Trigonal Na4BaSb2 from first principles

This crystal was built from Na4BaAs2 (R-3m) by replacing As by Sb.

Structure relaxed by HSE06 in our DFT code. Relaxed separately: r2SCAN (our DFT code), the machine-learned potential PET-MAD-S 1.6 and the hybrid B3PW91 (VASP).

Computing times, on virtual CPUs of a shared AMD EPYC server
Method | k-points | One run
HSE06 (our DFT code) | 6×6×6 | 37 s on 6 CPUs
r2SCAN (our DFT code) | 6×6×6 | 45 s on 1 CPU
r2SCAN (our DFT code, second run) | 6×6×6 | 28 s on 1 CPU
B3PW91 (VASP) | 3×3×3 | not given
G0W0@PBEsol (VASP) | 3×3×3 | not given
evGW@r2SCAN (VASP) | 3×3×3 | not given
PET-MAD-S 1.6 | n/a | under 1 s on 1 CPU
One run is the wall time to compute the 7-atom cell from scratch, at fixed geometry with those k-points, plus any analysis of its bands, orbitals and charges, which differs between methods. Semilocal runs correct the energies, forces and stresses of B3PW91 (VASP) for a coarse k-mesh, and a single run's time leaves them out.

Spin-orbit coupling is left out of the properties listed below, though the crystal holds Sb. B3PW91 is Becke's global hybrid of three parameters, with PW91 correlation.

Trigonal, R-3m (No. 166, hexagonal axes), with a = 5.289 Å, c = 27.367 Å
Na 6c (0, 0, 0.1378), 6c (0, 0, 0.4186)
Sb 6c (0, 0, 0.2544)
Ba 3a (0, 0, 0)

Band gap (eV): HSE06 gives 1.37, r2SCAN gives 1.37, B3PW91 gives 1.67
Formation energy (eV/atom): HSE06 gives −0.711, r2SCAN gives −0.773, PET-MAD-S 1.6 gives −0.782
Volume per atom (Å³): HSE06 gives 31.57, r2SCAN gives 31.61, PET-MAD-S 1.6 gives 31.58, B3PW91 gives 32.00
Bulk modulus (GPa): PET-MAD-S 1.6 gives 23
Harmonic-mean electron mass (m_e): r2SCAN gives 0.143
Harmonic-mean hole mass (m_e): r2SCAN gives 0.57
Shear modulus (GPa): PET-MAD-S 1.6 gives 18
Debye temperature from elasticity (K): PET-MAD-S 1.6 gives 234

In HSE06 the gap is nearly direct. evGW@r2SCAN tends to overestimate gaps. The self-consistent evGW@r2SCAN in the program VASP gives a band gap of 1.86 eV. All-electron WC in the program FLEUR disagrees on the band gap, giving 0.77 eV. PBEsol in our DFT code disagrees on the band gap, giving 0.80 eV.

At 0 K, HSE06 finds no imaginary vibration at the zone centre, though PET-MAD-S 1.6 finds a vibration that is very soft or unstable.